Computed properties of MgZnGeO4 (Cmc21)

MgZnGeO4 was derived from Mg2SiO4 (Cmc21) by replacing Si by Ge, then replacing 50% of the Mg by Zn in an ordered pattern.

The geometry is from r2SCAN (our DFT code, 500 eV cutoff) under symmetry constraints. Single-point runs followed with the hybrid HSE06 (VASP). Values from PBEsol (our DFT code) follow a separate relaxation.

Computing times, on virtual CPUs of a shared AMD EPYC server
Method | k-points | One run
r2SCAN (our DFT code) | 9×9×3 | 1.7 min on 1 CPU
PBEsol (our DFT code) | 9×9×3 | 72 s on 1 CPU
MS1 (VASP) | 9×9×3 | not given
r2SCAN+D3(BJ) (our DFT code) | 9×9×3 | 2.4 min on 2 CPUs
DD-PBE0 (our DFT code) | 5×5×2 | 94 s on 1 CPU
HSE06 (VASP) | 5×5×2 | not given
One run is the wall time to compute the 14-atom cell from scratch, at fixed geometry with those k-points, plus any analysis of its bands, orbitals and charges, which differs between methods. One run of DD-PBE0 (our DFT code) leaves out the run for its permittivity.

A machine-learned potential finds that this structure, once disturbed, distorts and gains at least 51 meV per atom.

{"space_group": "Cmc21 (No. 36)", "abc_angstrom": [2.86, 9.615, 9.691], "angles": [90, 90, 90], "sites": [["O", "4a", 0, 0.0006, 0.7521], ["O", "4a", 0, 0.2494, 0.6434], ["O", "4a", 0, 0.2895, 0.3651], ["O", "4a", 0, 0.4598, 0.0168], ["Zn", "4a", 0, 0.1056, 0.9897], ["Mg", "4a", 0, 0.6401, 0.3312], ["Ge", "4a", 0, 0.3742, 0.1864]]}

Mg has 6 O at 2.04 to 2.11 Å; Zn has 4 O at 2.02 to 2.13 Å; Ge has 6 O at 1.84 to 1.97 Å.

At 0 K, r2SCAN finds no imaginary vibration at the zone centre, though PBEsol finds a vibration that is very soft or unstable.

Property | r2SCAN | HSE06 | PBEsol
Band gap (eV) | 2.93 | 4.08 | 2.14
Formation energy (eV/atom) | −2.035 | n/a | −1.902
Volume per atom (Å³) | 9.52 | n/a | 9.59
Mean static permittivity | 17.5 | n/a | 19.6
Harmonic-mean electron mass (m_e) | 0.287 | n/a | 0.260
Harmonic-mean hole mass (m_e) | 1.55 | n/a | 1.52

In r2SCAN the gap is indirect; the valence edge is mainly O p.